Relaxed structures: Ti2TaNbC4

Films of Ti2TaNbC4 with (110) faces were cut to different thicknesses. Each has the bulk's composition, and bare surfaces. The in-plane lattice was held at the bulk's, and all atoms relaxed.

Ti2TaNbC4 (P4mm), relaxed in PBEsol:
{"group": "P4mm", "cell": {"a": 3.099, "c": 8.743}, "sites": [["C", "1a", 0, 0, 0.2465], ["C", "1a", 0, 0, 0.7538], ["C", "1b", 0.5, 0.5, 0.0023], ["C", "1b", 0.5, 0.5, 0.4972], ["Nb", "1a", 0, 0, 0.4913], ["Ta", "1b", 0.5, 0.5, 0.7574], ["Ti", "1a", 0, 0, 0.0064], ["Ti", "1b", 0.5, 0.5, 0.2451]]}

The (110) surface of Ti2TaNbC4 (P4mm), 4.4 Å film, relaxed in r2SCAN:
16
Lattice="8.8076 0 0 0 4.4115 0 0 0 15.1911" pbc="T T F"
C 4.428 0 6.457
C 8.797 0 6.481
C 2.163 2.206 6.478
C 6.629 2.206 6.494
Ta 2.151 0 6.593
Ti 6.64 0 6.585
Nb 4.458 2.206 6.587
Ti 8.772 2.206 6.588
Nb 4.458 0 8.604
Ti 8.772 0 8.603
Ta 2.151 2.206 8.598
Ti 6.64 2.206 8.606
C 2.163 0 8.713
C 6.629 0 8.697
C 4.428 2.206 8.734
C 8.797 2.206 8.71

The (110) surface of Ti2TaNbC4 (P4mm), 4.4 Å film, relaxed in PBEsol:
16
Lattice="8.7429 0 0 0 4.3822 0 0 0 15.1911" pbc="T T F"
C 4.397 0 6.46
C 8.728 0 6.48
C 2.149 2.191 6.472
C 6.581 2.191 6.491
Ta 2.141 0 6.596
Ti 6.589 0 6.592
Nb 4.42 2.191 6.59
Ti 8.71 2.191 6.593
Nb 4.42 0 8.601
Ti 8.71 0 8.598
Ta 2.141 2.191 8.595
Ti 6.589 2.191 8.599
C 2.149 0 8.719
C 6.581 0 8.7
C 4.397 2.191 8.731
C 8.728 2.191 8.711

The (110) surface of Ti2TaNbC4 (P4mm), 6.6 Å film, relaxed in r2SCAN:
24
Lattice="8.8076 0 0 0 4.4115 0 0 0 17.3822" pbc="T T F"
C 4.429 0 6.406
C 2.157 2.206 6.433
C 8.788 0 6.482
C 6.638 2.206 6.482
Ta 2.159 0 6.615
Ti 6.641 0 6.596
Nb 4.449 2.206 6.605
Ti 8.774 2.206 6.602
C 2.167 0 8.691
Nb 4.479 0 8.691
C 6.638 0 8.691
Ti 8.743 0 8.691
Ta 2.146 2.206 8.691
C 4.431 2.206 8.691
Ti 6.647 2.206 8.691
C 8.791 2.206 8.691
Ta 2.159 0 10.767
Ti 6.641 0 10.786
Nb 4.449 2.206 10.778
Ti 8.774 2.206 10.78
C 8.788 0 10.901
C 2.157 2.206 10.949
C 6.638 2.206 10.9
C 4.429 0 10.977

The (110) surface of Ti2TaNbC4 (P4mm), 6.6 Å film, relaxed in PBEsol:
24
Lattice="8.7429 0 0 0 4.3822 0 0 0 17.3822" pbc="T T F"
C 4.401 0 6.418
C 2.142 2.191 6.436
C 8.719 0 6.495
C 6.59 2.191 6.497
Ta 2.148 0 6.623
Ti 6.588 0 6.614
Nb 4.412 2.191 6.615
Ti 8.713 2.191 6.617
C 2.151 0 8.691
Nb 4.434 0 8.691
C 6.589 0 8.691
Ti 8.688 0 8.691
Ta 2.139 2.191 8.691
C 4.402 2.191 8.691
Ti 6.595 2.191 8.691
C 8.722 2.191 8.691
Ta 2.148 0 10.76
Ti 6.588 0 10.769
Nb 4.412 2.191 10.768
Ti 8.713 2.191 10.765
C 8.719 0 10.888
C 2.142 2.191 10.946
C 6.59 2.191 10.885
C 4.401 0 10.964

The (110) surface of Ti2TaNbC4 (P4mm), 8.8 Å film, relaxed in r2SCAN:
32
Lattice="8.8076 0 0 0 4.4115 0 0 0 19.5732" pbc="T T F"
C 4.426 0 6.425
C 2.163 2.206 6.444
C 8.794 0 6.467
C 6.636 2.206 6.465
Ta 2.156 0 6.598
Ti 6.647 0 6.59
Nb 4.447 2.206 6.582
Ti 8.773 2.206 6.596
C 2.167 0 8.64
C 4.427 2.206 8.627
Nb 4.495 0 8.735
C 6.641 0 8.664
Ti 8.735 0 8.718
Ta 2.129 2.206 8.735
Ti 6.653 2.206 8.712
C 8.789 2.206 8.67
Ta 2.129 0 10.838
Nb 4.495 2.206 10.839
C 4.427 0 10.947
Ti 6.653 0 10.861
C 8.789 0 10.904
C 2.167 2.206 10.933
C 6.641 2.206 10.909
Ti 8.735 2.206 10.855
Nb 4.447 0 12.992
Ti 8.773 0 12.977
Ta 2.156 2.206 12.976
Ti 6.647 2.206 12.983
C 2.163 0 13.129
C 6.636 0 13.108
C 4.426 2.206 13.148
C 8.794 2.206 13.106

The (110) surface of Ti2TaNbC4 (P4mm), 8.8 Å film, relaxed in PBEsol:
32
Lattice="8.7429 0 0 0 4.3822 0 0 0 19.5732" pbc="T T F"
C 4.397 0 6.44
C 8.724 0 6.488
C 2.148 2.191 6.451
C 6.588 2.191 6.487
Ta 2.145 0 6.61
Ti 6.593 0 6.615
Nb 4.41 2.191 6.598
Ti 8.712 2.191 6.619
C 4.396 2.191 8.639
C 2.152 0 8.65
Nb 4.451 0 8.737
C 6.592 0 8.678
Ti 8.68 0 8.725
Ta 2.122 2.191 8.738
Ti 6.599 2.191 8.72
C 8.721 2.191 8.681
Ta 2.122 0 10.835
Nb 4.451 2.191 10.836
Ti 8.68 2.191 10.848
C 4.396 0 10.934
Ti 6.599 0 10.853
C 8.721 0 10.892
C 2.152 2.191 10.923
C 6.592 2.191 10.895
Nb 4.41 0 12.975
Ti 8.712 0 12.955
Ta 2.145 2.191 12.963
Ti 6.593 2.191 12.958
C 2.148 0 13.122
C 6.588 0 13.086
C 4.397 2.191 13.133
C 8.724 2.191 13.086

The (110) surface of Ti2TaNbC4 (P4mm), 11.0 Å film, relaxed in r2SCAN:
40
Lattice="8.8076 0 0 0 4.4115 0 0 0 21.7643" pbc="T T F"
C 4.422 0 6.419
C 8.795 0 6.471
C 2.164 2.206 6.452
C 6.635 2.206 6.474
Ta 2.159 0 6.598
Ti 6.648 0 6.59
Nb 4.442 2.206 6.584
Ti 8.773 2.206 6.6
C 2.172 0 8.647
C 4.425 2.206 8.639
Nb 4.505 0 8.727
C 6.641 0 8.662
Ti 8.733 0 8.735
Ta 2.123 2.206 8.737
Ti 6.657 2.206 8.726
C 8.789 2.206 8.667
Ta 2.142 0 10.882
C 4.411 0 10.882
Ti 6.645 0 10.882
C 8.793 0 10.882
C 2.174 2.206 10.882
Nb 4.478 2.206 10.882
C 6.638 2.206 10.882
Ti 8.743 2.206 10.882
Nb 4.505 0 13.038
Ti 8.733 0 13.03
Ta 2.123 2.206 13.027
Ti 6.657 2.206 13.038
C 2.172 0 13.118
C 6.641 0 13.102
C 4.425 2.206 13.126
C 8.789 2.206 13.097
Ta 2.159 0 15.166
Ti 6.648 0 15.175
Nb 4.442 2.206 15.181
Ti 8.773 2.206 15.164
C 4.422 0 15.345
C 8.795 0 15.293
C 2.164 2.206 15.313
C 6.635 2.206 15.29

The (110) surface of Ti2TaNbC4 (P4mm), 11.0 Å film, relaxed in PBEsol:
40
Lattice="8.7429 0 0 0 4.3822 0 0 0 21.7643" pbc="T T F"
C 4.396 0 6.44
C 8.724 0 6.502
C 2.147 2.191 6.465
C 6.587 2.191 6.506
Ta 2.148 0 6.617
Ti 6.594 0 6.624
Nb 4.407 2.191 6.607
Ti 8.711 2.191 6.631
C 2.157 0 8.663
Nb 4.456 0 8.73
C 6.591 0 8.684
Ti 8.678 0 8.747
Ta 2.12 2.191 8.741
C 4.394 2.191 8.658
Ti 6.601 2.191 8.741
C 8.722 2.191 8.687
Ta 2.136 0 10.882
C 4.389 0 10.882
Ti 6.59 0 10.882
C 8.723 0 10.882
C 2.156 2.191 10.882
Nb 4.436 2.191 10.882
C 6.589 2.191 10.882
Ti 8.688 2.191 10.882
Nb 4.456 0 13.034
Ti 8.678 0 13.017
Ta 2.12 2.191 13.023
Ti 6.601 2.191 13.023
C 2.157 0 13.101
C 6.591 0 13.081
C 4.394 2.191 13.106
C 8.722 2.191 13.078
Ta 2.148 0 15.148
Ti 6.594 0 15.141
Ti 8.711 2.191 15.133
Nb 4.407 2.191 15.158
C 4.396 0 15.324
C 8.724 0 15.262
C 2.147 2.191 15.3
C 6.587 2.191 15.259
